Relaxed structures: CoCu5Al

In CoCu5Al, every Cu atom was replaced by Ni or Ag. Each began in the structure of CoCu5Al, and the atoms and the lattice relaxed within its symmetry.

CoCu5Al (I4mm), spin-polarized, relaxed in PBEsol (VASP):
{"group": "I4mm", "cell": {"a": 2.601, "c": 24.144}, "sites": [["Al", "2a", 0, 0, 0.2852], ["Co", "2a", 0, 0, 0.1404], ["Cu", "2a", 0, 0, 0.0011], ["Cu", "2a", 0, 0, 0.431], ["Cu", "2a", 0, 0, 0.5717], ["Cu", "2a", 0, 0, 0.7116], ["Cu", "2a", 0, 0, 0.859]]}

CoNi5Al (I4mm), held on the lattice of CoCu5Al, spin-polarized, relaxed in PBEsol (VASP):
{"group": "I4mm", "cell": {"a": 2.601, "c": 24.144}, "sites": [["Al", "2a", 0, 0, 0.2865], ["Co", "2a", 0, 0, 0.1411], ["Ni", "2a", 0, 0, 0.43], ["Ni", "2a", 0, 0, 0.5718], ["Ni", "2a", 0, 0, 0.7132], ["Ni", "2a", 0, 0, 0.8578], ["Ni", "2a", 0, 0, 0.9996]]}
